TiMoSi2 (Imm2)

The starting structure is that of TiSi (Pmm2), with half of the Ti replaced by Mo in one ordered arrangement.

Method
PBEsol: plane-wave DFT (VASP), gave the structure

Computing times, on virtual CPUs of a shared server
Method | k-points | One run
PBEsol (VASP) | 15×15×15 | 8.5 min on 2 CPUs
One run is the wall time to compute the 4-atom cell from scratch, at fixed geometry with those k-points, plus any analysis of its bands, orbitals and charges, which differs between methods.

The density of states is a broadened average over interpolated bands, and can be 20% or more from the value at the Fermi level itself. The Fermi velocity is from interpolated bands, which at times puts it 10 to 20% too low.

Properties
Formation energy (eV/atom): PBEsol gives −0.470
Volume per atom (Å³): PBEsol gives 14.37
Density of states at E_F (states/eV per atom): PBEsol gives 0.42
Mean Fermi velocity (10⁵ m/s): PBEsol gives 4.6

It has no band gap in PBEsol, and the states at the Fermi level are mainly Ti d and Mo d. The machine-learned potential MACE-MPA-0 has no result, as it relaxes the parent to another structure.

Structure
data_TiMoSi2
_symmetry_space_group_name_H-M 'Imm2'
_symmetry_Int_Tables_number 44
_cell_length_a 3.084
_cell_length_b 7.87
_cell_length_c 4.736
_cell_angle_alpha 90
_cell_angle_beta 90
_cell_angle_gamma 90
loop_
_atom_site_label
_atom_site_fract_x
_atom_site_fract_y
_atom_site_fract_z
Si1 0 0.2552 0.6201
Ti1 0.5 0 0.4843
Mo1 0 0 0.9784